Relaxed structures: InGa3Al3Sb7

One point defect at a time was put into InGa3Al3Sb7: Al vacancy (site 3 of 3); Sb vacancy (site 4 of 7); O interstitial. The perfect cell has 28 atoms. Its lattice was held, and the atoms relaxed.

InGa3Al3Sb7 (P1), relaxed in r2SCAN+D3(BJ)-ATM (our DFT code):
28
Lattice="1.2217 -4.3765 -6.0492 -1.2214 -4.3775 6.05 -15.6314 2.189 -0.0116" pbc="T T T"
Al -14.327 -2.188 -6.04
Al -5.911 -2.188 -4.335
Sb -10.447 -4.376 -3.722
Al -1.46 -2.188 -3.431
Sb -6.273 -4.376 -2.871
Ga -12.854 -4.377 -2.607
Sb -1.705 -4.377 -1.944
Ga -8.672 -4.377 -1.757
Sb -13.13 -2.188 -1.111
In -4.301 -4.377 -0.869
In -4.302 0 -0.869
Sb -8.923 -6.565 -0.265
Sb -8.923 -2.188 -0.265
Al -15.548 -2.188 0.01
Ga -11.334 -6.565 0.843
Sb -4.633 -6.566 0.816
Ga -11.334 -2.188 0.842
Sb -4.633 -2.189 0.816
Sb -15.887 -4.376 1.496
Sb -15.887 0.001 1.496
Al -7.133 -2.188 1.715
Sb -11.669 -4.377 2.327
Al -2.682 -2.189 2.619
Sb -7.494 -4.377 3.179
Ga -14.076 -4.377 3.442
Sb -2.927 -4.377 4.105
Ga -9.894 -4.377 4.293
Sb -14.351 -2.188 4.938

InGa3Al3Sb7 (P1), relaxed in LDA (CP2K):
28
Lattice="1.2108 -4.3383 -5.9968 -1.2111 -4.3418 5.9993 -15.5009 2.1695 -0.0131" pbc="T T T"
Al -14.208 -2.169 -5.99
Al -5.861 -2.169 -4.298
Sb -10.361 -4.339 -3.688
Al -1.45 -2.169 -3.404
Sb -6.219 -4.339 -2.846
Ga -12.748 -4.34 -2.584
Sb -1.692 -4.339 -1.929
Ga -8.6 -4.34 -1.739
Sb -13.021 -2.17 -1.101
In -4.265 -4.341 -0.862
In -4.265 -0.001 -0.863
Sb -8.849 -6.51 -0.26
Sb -8.848 -2.17 -0.261
Al -15.419 -2.171 0.008
Ga -11.24 -6.511 0.839
Sb -4.594 -6.511 0.805
Ga -11.24 -2.171 0.838
Sb -4.594 -2.171 0.804
Sb -15.755 -4.341 1.482
Sb -15.755 -0.001 1.481
Al -7.072 -2.171 1.7
Sb -11.572 -4.34 2.31
Al -2.661 -2.171 2.594
Sb -7.43 -4.34 3.152
Ga -13.959 -4.342 3.415
Sb -2.903 -4.341 4.069
Ga -9.811 -4.342 4.259
Sb -14.232 -2.172 4.897

A neutral Al vacancy (site 3 of 3) in InGa3Al3Sb7 (P1), 28-atom cell, relaxed in r2SCAN (our DFT code):
27
Lattice="1.2273 -4.3937 -6.0787 -1.2277 -4.3955 6.0799 -15.689 2.1966 -0.008" pbc="T T T"
Al -5.928 -2.206 -4.344
Sb -10.512 -4.38 -3.746
Ga -13.021 -4.373 -2.758
Sb -6.251 -4.382 -2.823
Sb -1.743 -4.489 -2.111
Ga -8.702 -4.382 -1.764
Ga -8.689 -0.021 -1.753
Sb -13.191 -2.196 -1.138
In -4.239 -4.261 -0.773
In -4.243 -0.166 -0.758
Sb -8.968 -6.593 -0.264
Sb -8.873 -2.206 -0.189
Al -15.677 -2.155 -0.054
Ga -11.414 -6.584 0.798
Sb -4.661 -6.604 0.765
Ga -11.36 -2.198 0.835
Sb -4.291 -2.225 1.295
Sb -15.975 -4.383 1.434
Sb -0.516 -2.167 1.489
Al -6.987 -2.22 1.814
Sb -11.717 -4.402 2.347
Al -2.728 -6.595 2.605
Sb -7.477 -4.439 3.275
Ga -14.171 -4.391 3.414
Sb -3.009 -4.302 3.958
Sb -14.454 -2.174 4.91
Al -1.23 -4.395 6.008

A neutral Al vacancy (site 3 of 3) in InGa3Al3Sb7 (P1), 28-atom cell, relaxed in PBEsol (our DFT code):
27
Lattice="1.2219 -4.3778 -6.0517 -1.2222 -4.3787 6.0523 -15.6387 2.1886 -0.0118" pbc="T T T"
Al -5.901 -2.199 -4.332
Sb -10.513 -4.364 -3.73
Al -1.505 -2.191 -3.414
Ga -13.034 -4.358 -2.751
Sb -6.221 -4.372 -2.808
Sb -1.73 -4.557 -2.158
Ga -8.684 -4.366 -1.765
Ga -8.652 -0.022 -1.748
Sb -13.166 -2.187 -1.124
In -4.199 -4.229 -0.779
In -4.191 -0.174 -0.768
Sb -8.945 -6.569 -0.265
Sb -8.823 -2.198 -0.181
Al -0.024 -4.337 -0.051
Ga -11.388 -6.56 0.794
Sb -4.626 -6.579 0.76
Ga -11.316 -2.189 0.832
Sb -4.152 -2.209 1.338
Sb -0.302 -6.556 1.443
Sb -0.627 -2.161 1.495
Al -6.898 -2.211 1.793
Sb -11.68 -4.386 2.338
Sb -7.43 -4.417 3.262
Ga -14.132 -4.376 3.397
Sb -2.983 -4.198 3.879
Sb -14.433 -2.169 4.892
Al -1.265 -4.379 5.977

A neutral Al vacancy (site 3 of 3) in InGa3Al3Sb7 (P1), 28-atom cell, relaxed in r2SCAN+D3(BJ)-ATM (our DFT code):
27
Lattice="1.2217 -4.3765 -6.0492 -1.2214 -4.3775 6.05 -15.6314 2.189 -0.0116" pbc="T T T"
Al -5.908 -2.199 -4.326
Sb -10.483 -4.361 -3.732
Al -1.5 -2.192 -3.445
Ga -12.989 -4.352 -2.754
Sb -6.226 -4.366 -2.806
Sb -1.734 -4.499 -2.121
Ga -8.674 -4.364 -1.759
Ga -8.657 -0.023 -1.744
Sb -13.144 -2.186 -1.133
In -4.213 -4.24 -0.771
In -4.217 -0.172 -0.753
Sb -8.938 -6.567 -0.265
Sb -8.828 -2.199 -0.183
Al 0.004 -4.335 -0.052
Ga -11.377 -6.555 0.79
Sb -4.642 -6.579 0.762
Ga -11.312 -2.188 0.829
Sb -4.233 -2.219 1.316
Sb -0.291 -6.55 1.437
Sb -0.54 -2.154 1.473
Al -6.939 -2.214 1.81
Sb -11.674 -4.383 2.335
Sb -7.445 -4.424 3.263
Ga -14.12 -4.371 3.393
Sb -2.999 -4.258 3.915
Sb -14.408 -2.161 4.881
Al -1.236 -4.367 5.97

A neutral Al vacancy (site 3 of 3) in InGa3Al3Sb7 (P1), 28-atom cell, relaxed in LDA (CP2K):
27
Lattice="1.2108 -4.3383 -5.9968 -1.2111 -4.3418 5.9993 -15.5009 2.1695 -0.0131" pbc="T T T"
Al -5.848 -2.176 -4.294
Sb -10.414 -4.327 -3.694
Al -1.49 -2.169 -3.387
Sb -6.169 -4.331 -2.791
Ga -12.905 -4.323 -2.715
Sb -1.709 -4.501 -2.125
Ga -8.605 -4.329 -1.748
Ga -8.576 -0.02 -1.734
Sb -13.051 -2.168 -1.113
In -4.168 -4.2 -0.78
In -4.161 -0.162 -0.77
Sb -8.863 -6.512 -0.26
Sb -8.755 -2.178 -0.186
Al -0.019 -4.301 -0.042
Ga -11.283 -6.505 0.792
Sb -4.585 -6.519 0.754
Ga -11.221 -2.171 0.825
Sb -4.156 -2.189 1.287
Sb -0.298 -6.5 1.434
Sb -0.596 -2.146 1.491
Al -6.855 -2.189 1.769
Sb -11.577 -4.348 2.319
Sb -7.368 -4.375 3.225
Ga -14.006 -4.339 3.37
Sb -2.949 -4.177 3.863
Sb -14.301 -2.155 4.855
Al -1.245 -4.347 5.935

A neutral Sb vacancy (site 4 of 7) in InGa3Al3Sb7 (P1), 28-atom cell, relaxed in r2SCAN (our DFT code):
27
Lattice="1.2273 -4.3937 -6.0787 -1.2277 -4.3955 6.0799 -15.689 2.1966 -0.008" pbc="T T T"
Al -14.256 -2.211 -6.042
Ga -9.554 -2.348 -5.03
Sb -10.265 -4.524 -3.425
Sb -6.371 -4.09 -3.028
Ga -12.967 -0.001 -2.574
Ga -12.783 -4.459 -2.528
Sb -1.738 -4.337 -1.977
Ga -8.687 -0.363 -1.989
Ga -8.423 -4.76 -1.362
Sb -13.155 -2.216 -1.059
In -4.395 -4.33 -1.008
Sb -8.934 -2.28 -0.216
Al -15.615 -2.18 0.011
Sb -5.048 -6.51 0.709
Sb -4.649 -2.178 0.821
Ga -11.346 -2.165 0.926
Al -7.94 -6.268 1.113
Sb -0.349 -6.587 1.512
Sb -15.866 -0.005 1.579
Al -7.166 -1.99 1.767
Sb -11.777 -4.446 2.293
Al -2.904 -6.554 2.512
Al -2.667 -2.169 2.631
Sb -7.53 -4.326 3.078
Sb -2.909 -4.387 4.137
In -5.566 -4.357 5.19
Sb -14.138 -2.257 5.162

A neutral Sb vacancy (site 4 of 7) in InGa3Al3Sb7 (P1), 28-atom cell, relaxed in PBEsol (our DFT code):
27
Lattice="1.2219 -4.3778 -6.0517 -1.2222 -4.3787 6.0523 -15.6387 2.1886 -0.0118" pbc="T T T"
Al -14.199 -2.201 -6.019
Ga -9.502 -2.347 -5.005
Sb -10.208 -4.509 -3.397
Sb -6.359 -4.037 -3.026
Ga -12.933 0.006 -2.564
Ga -12.728 -4.442 -2.517
Sb -1.743 -4.316 -1.967
Ga -8.659 -0.363 -1.99
Ga -8.377 -4.774 -1.345
Sb -13.107 -2.206 -1.057
In -4.394 -4.325 -1.009
Sb -8.897 -2.293 -0.227
Al -15.564 -2.17 0.007
Sb -5.075 -6.49 0.709
Sb -4.636 -2.18 0.813
Ga -11.298 -2.153 0.92
Al -7.944 -6.235 1.079
Sb -0.361 -6.562 1.509
Sb -15.805 -0.003 1.578
Al -7.145 -1.964 1.763
Sb -11.75 -4.434 2.262
Al -2.92 -6.525 2.489
Al -2.658 -2.158 2.619
Sb -7.491 -4.312 3.049
Sb -2.899 -4.371 4.124
In -5.549 -4.342 5.172
Sb -14.064 -2.245 5.152

A neutral Sb vacancy (site 4 of 7) in InGa3Al3Sb7 (P1), 28-atom cell, relaxed in r2SCAN+D3(BJ)-ATM (our DFT code):
27
Lattice="1.2217 -4.3765 -6.0492 -1.2214 -4.3775 6.05 -15.6314 2.189 -0.0116" pbc="T T T"
Al -14.198 -2.202 -6.013
Ga -9.518 -2.34 -5.014
Sb -10.225 -4.503 -3.413
Sb -6.349 -4.065 -3.019
Ga -12.923 -0.001 -2.565
Ga -12.734 -4.438 -2.515
Sb -1.732 -4.319 -1.967
Ga -8.659 -0.348 -1.974
Ga -8.393 -4.744 -1.359
Sb -13.106 -2.207 -1.058
In -4.38 -4.315 -1.005
Sb -8.9 -2.271 -0.218
Al -15.557 -2.17 0.009
Sb -5.041 -6.486 0.706
Sb -4.629 -2.171 0.818
Ga -11.304 -2.156 0.92
Al -7.921 -6.241 1.095
Sb -0.351 -6.561 1.504
Sb -15.802 -0.005 1.571
Al -7.137 -1.98 1.759
Sb -11.734 -4.43 2.275
Al -2.9 -6.527 2.495
Al -2.652 -2.16 2.62
Sb -7.501 -4.309 3.061
Sb -2.892 -4.371 4.119
Sb -14.076 -2.249 5.134
In -5.541 -4.34 5.163

A neutral Sb vacancy (site 4 of 7) in InGa3Al3Sb7 (P1), 28-atom cell, relaxed in LDA (CP2K):
27
Lattice="1.2108 -4.3383 -5.9968 -1.2111 -4.3418 5.9993 -15.5009 2.1695 -0.0131" pbc="T T T"
Al -14.077 -2.181 -5.967
Ga -9.429 -2.323 -4.969
Sb -10.129 -4.464 -3.375
Sb -6.301 -4.021 -2.992
Ga -12.624 -4.399 -2.498
Ga -12.811 0.003 -2.545
Sb -1.722 -4.281 -1.951
Ga -8.582 -0.326 -1.942
Ga -8.319 -4.723 -1.338
In -4.348 -4.287 -0.998
Sb -12.992 -2.186 -1.046
Sb -8.819 -2.264 -0.22
Al -15.425 -2.152 0.006
Sb -5.018 -6.434 0.701
Sb -4.597 -2.159 0.804
Ga -11.2 -2.138 0.914
Al -7.873 -6.196 1.071
Sb -0.351 -6.504 1.495
Sb -15.672 -0.003 1.556
Al -7.082 -1.96 1.75
Sb -11.633 -4.392 2.254
Al -2.885 -6.471 2.471
Al -2.637 -2.141 2.593
Sb -7.428 -4.283 3.024
Sb -2.873 -4.333 4.083
In -5.499 -4.307 5.121
Sb -13.947 -2.225 5.098

A neutral O interstitial in InGa3Al3Sb7 (P1), 28-atom cell, relaxed in r2SCAN (our DFT code):
29
Lattice="1.2273 -4.3937 -6.0787 -1.2277 -4.3955 6.0799 -15.689 2.1966 -0.008" pbc="T T T"
Al -6.059 -2.202 -4.32
Sb -10.427 -4.398 -3.75
Al -1.705 -2.192 -3.357
Sb -6.264 -4.407 -2.843
Ga -12.834 -4.398 -2.646
Sb -1.718 -4.422 -1.89
Ga -8.666 -4.403 -1.753
Sb -13.045 -2.163 -1.183
In -4.312 -4.44 -0.785
In -4.315 0.041 -0.778
Sb -8.98 -6.601 -0.283
Sb -8.879 -2.191 -0.273
Al -15.463 -2.095 -0.092
Al -15.5 2.083 -0.084
Ga -11.364 -6.612 0.82
Ga -11.288 -2.181 0.821
Sb -4.614 -2.2 0.849
Sb -4.834 -6.593 0.888
Sb -15.427 -4.399 1.25
Sb -15.915 -0.011 1.527
O -1.634 -6.549 1.641
Al -7.118 -2.195 1.75
Sb -11.561 -4.395 2.289
Al -2.675 -2.201 2.67
Sb -7.463 -4.386 3.227
Ga -13.927 -4.392 3.421
Sb -2.965 -4.365 4.195
Ga -9.848 -4.39 4.321
Sb -14.324 -2.233 4.892

A neutral O interstitial in InGa3Al3Sb7 (P1), 28-atom cell, relaxed in PBEsol (our DFT code):
29
Lattice="1.2219 -4.3778 -6.0517 -1.2222 -4.3787 6.0523 -15.6387 2.1886 -0.0118" pbc="T T T"
Al -6.054 -2.195 -4.303
Sb -10.391 -4.385 -3.731
Al -1.694 -2.179 -3.35
Sb -6.237 -4.392 -2.827
Ga -12.788 -4.382 -2.627
Sb -1.702 -4.402 -1.886
Ga -8.635 -4.387 -1.744
Sb -12.99 -2.154 -1.179
In -4.287 -4.426 -0.786
In -4.31 0.039 -0.771
Sb -8.961 -6.578 -0.287
Sb -8.845 -2.183 -0.273
Al -15.401 -2.088 -0.096
Al -15.459 2.06 -0.077
Ga -11.335 -6.59 0.82
Ga -11.245 -2.173 0.82
Sb -4.594 -2.198 0.843
Sb -4.824 -6.567 0.881
Sb -15.371 -4.387 1.234
Sb -15.86 -0.024 1.531
O -1.655 -6.477 1.561
Al -7.09 -2.188 1.741
Sb -11.528 -4.378 2.273
Al -2.663 -2.198 2.663
Sb -7.439 -4.37 3.213
Ga -13.887 -4.37 3.407
Sb -2.963 -4.351 4.185
Ga -9.82 -4.374 4.299
Sb -14.282 -2.222 4.874

A neutral O interstitial in InGa3Al3Sb7 (P1), 28-atom cell, relaxed in r2SCAN+D3(BJ)-ATM (our DFT code):
29
Lattice="1.2217 -4.3765 -6.0492 -1.2214 -4.3775 6.05 -15.6314 2.189 -0.0116" pbc="T T T"
Al -6.045 -2.194 -4.299
Sb -10.389 -4.381 -3.733
Al -1.7 -2.182 -3.344
Sb -6.241 -4.39 -2.829
Ga -12.786 -4.38 -2.633
Sb -1.706 -4.403 -1.881
Ga -8.635 -4.385 -1.744
Sb -12.993 -2.153 -1.18
In -4.292 -4.424 -0.783
In -4.299 0.042 -0.776
Sb -8.951 -6.575 -0.284
Sb -8.844 -2.181 -0.274
Al -15.401 -2.084 -0.094
Al -15.443 2.072 -0.084
Ga -11.325 -6.586 0.816
Ga -11.244 -2.171 0.816
Sb -4.595 -2.192 0.845
Sb -4.821 -6.567 0.885
Sb -15.367 -4.38 1.238
Sb -15.855 -0.012 1.52
O -1.637 -6.518 1.608
Al -7.089 -2.186 1.739
Sb -11.519 -4.376 2.274
Al -2.662 -2.192 2.657
Sb -7.436 -4.367 3.21
Ga -13.877 -4.372 3.402
Sb -2.95 -4.347 4.176
Ga -9.813 -4.371 4.298
Sb -14.271 -2.223 4.866

A neutral O interstitial in InGa3Al3Sb7 (P1), 28-atom cell, relaxed in LDA (CP2K):
29
Lattice="1.2108 -4.3383 -5.9968 -1.2111 -4.3418 5.9993 -15.5009 2.1695 -0.0131" pbc="T T T"
Al -5.999 -2.176 -4.263
Sb -10.297 -4.344 -3.694
Al -1.685 -2.163 -3.325
Sb -6.177 -4.352 -2.8
Ga -12.675 -4.343 -2.604
Sb -1.678 -4.362 -1.87
Ga -8.554 -4.348 -1.724
Sb -12.879 -2.139 -1.16
In -4.24 -4.389 -0.774
In -4.26 0.042 -0.767
Sb -8.879 -6.519 -0.278
Sb -8.765 -2.164 -0.265
Al -15.266 -2.074 -0.087
Al -15.318 2.054 -0.076
Ga -11.233 -6.532 0.816
Ga -11.144 -2.154 0.816
Sb -4.55 -2.175 0.835
Sb -4.786 -6.511 0.877
Sb -15.245 -4.347 1.232
O -1.691 -6.445 1.489
Sb -15.717 -0.017 1.51
Al -7.023 -2.169 1.728
Sb -11.434 -4.34 2.258
Al -2.635 -2.177 2.635
Sb -7.373 -4.332 3.185
Ga -13.774 -4.335 3.387
Sb -2.922 -4.316 4.139
Ga -9.734 -4.336 4.265
Sb -14.156 -2.201 4.835
